Relaxed structures: PdAu2Sn2Sb2

Films of PdAu2Sn2Sb2 were cut with (010) or (110) faces. Each has the bulk's composition, and bare surfaces. Indices refer to the conventional cell of the ordered crystal (C2/m). The in-plane lattice was held at the bulk's, and all atoms relaxed.

The (010) surface of PdAu2Sn2Sb2 (C2/m), 10.6 Å film, relaxed in r2SCAN:
35
Lattice="10.8053 -0.0108 0 -0.0596 7.0209 0 0 0 21.5062" pbc="T T F"
Sb 6.497 1.083 6.352
Sb 4.249 5.927 6.352
Sn 1.464 1.132 6.532
Sn 9.281 5.878 6.532
Pd 5.373 3.505 6.623
Au 8.128 3.385 6.727
Au 2.618 3.625 6.727
Pd 0 0 8.611
Au 7.909 0.181 8.553
Sn 4.154 2.237 8.606
Sn 6.591 4.773 8.606
Au 2.837 6.829 8.553
Sb 9.729 2.461 8.65
Sb 1.016 4.549 8.65
Sn 1.426 1.019 10.753
Sb 6.538 1.054 10.753
Au 2.534 3.55 10.753
Pd 5.373 3.505 10.753
Au 8.212 3.46 10.753
Sb 4.208 5.956 10.753
Sn 9.32 5.992 10.753
Pd 0 0 12.895
Sn 4.154 2.237 12.9
Sb 9.729 2.461 12.856
Sb 1.016 4.549 12.856
Sn 6.591 4.773 12.9
Au 7.909 0.181 12.954
Au 2.837 6.829 12.954
Au 8.128 3.385 14.779
Au 2.618 3.625 14.779
Pd 5.373 3.505 14.883
Sn 1.464 1.132 14.974
Sn 9.281 5.878 14.974
Sb 6.497 1.083 15.154
Sb 4.249 5.927 15.154

The (010) surface of PdAu2Sn2Sb2 (C2/m), 10.6 Å film, relaxed in PBEsol:
35
Lattice="10.7049 -0.003 0 -0.054 6.9972 0 0 0 21.5062" pbc="T T F"
Sb 6.437 1.086 6.402
Sb 4.214 5.908 6.402
Sn 1.413 1.167 6.58
Pd 5.325 3.497 6.636
Sn 9.238 5.828 6.58
Au 8.053 3.367 6.753
Au 2.598 3.627 6.753
Pd 0 0 8.648
Au 7.855 0.198 8.571
Sn 4.127 2.216 8.621
Sn 6.524 4.778 8.621
Au 2.796 6.797 8.571
Sb 9.635 2.454 8.683
Sb 1.016 4.54 8.683
Sn 1.407 1.05 10.753
Sb 6.479 1.055 10.753
Au 8.116 3.438 10.753
Pd 5.325 3.497 10.753
Au 2.535 3.556 10.753
Sb 4.172 5.939 10.753
Sn 9.244 5.945 10.753
Sb 9.635 2.454 12.823
Sb 1.016 4.54 12.823
Pd 0 0 12.859
Au 7.855 0.198 12.936
Sn 4.127 2.216 12.885
Sn 6.524 4.778 12.885
Au 2.796 6.797 12.936
Au 8.053 3.367 14.753
Au 2.598 3.627 14.753
Sn 1.413 1.167 14.926
Pd 5.325 3.497 14.87
Sn 9.238 5.828 14.926
Sb 6.437 1.086 15.104
Sb 4.214 5.908 15.104

The (110) surface of PdAu2Sn2Sb2 (C2/m), 11.9 Å film, relaxed in r2SCAN:
21
Lattice="6.7653 -0.0191 0 -3.1581 6.0428 0 0 0 23.8541" pbc="T T F"
Sn 0.887 0.542 6.598
Au 3.026 2.176 7.12
Sb -1.208 3.429 7.336
Pd 5.315 0.801 8.004
Sb 1.558 4.172 8.156
Au -2.436 5.262 9.059
Sn 2.981 0.806 9.51
Sn -0.413 1.491 10.392
Au 1.833 3.083 10.702
Sb 4.329 4.278 11.595
Pd 4.05 1.614 11.927
Sb 0.613 4.993 12.259
Au 6.267 0.145 13.152
Sn 1.748 1.756 13.462
Sn 5.119 2.422 14.344
Au 0.613 4.028 14.795
Sb 3.385 5.099 15.698
Pd 2.785 2.427 15.85
Sb -0.615 5.861 16.518
Au 5.074 1.052 16.734
Sn 0.447 2.705 17.257

The (110) surface of PdAu2Sn2Sb2 (C2/m), 11.9 Å film, relaxed in PBEsol:
21
Lattice="6.7166 0.0012 0 -3.1172 5.9995 0 0 0 23.8541" pbc="T T F"
Sn 0.877 0.584 6.651
Au 3.024 2.177 7.168
Sb -1.197 3.402 7.388
Pd 5.272 0.809 8.033
Sb 1.574 4.164 8.212
Au -2.448 5.21 9.084
Sn 2.948 0.764 9.535
Sn -0.411 1.528 10.396
Au 1.859 3.065 10.725
Sb 4.311 4.265 11.607
Pd 4.026 1.617 11.927
Sb 0.624 4.968 12.247
Au 6.192 0.169 13.13
Sn 1.746 1.705 13.458
Sn 5.103 2.47 14.319
Au 0.666 4.022 14.77
Sb 3.36 5.07 15.642
Pd 2.779 2.426 15.821
Sb -0.585 5.831 16.467
Au 5.028 1.057 16.687
Sn 0.458 2.649 17.203
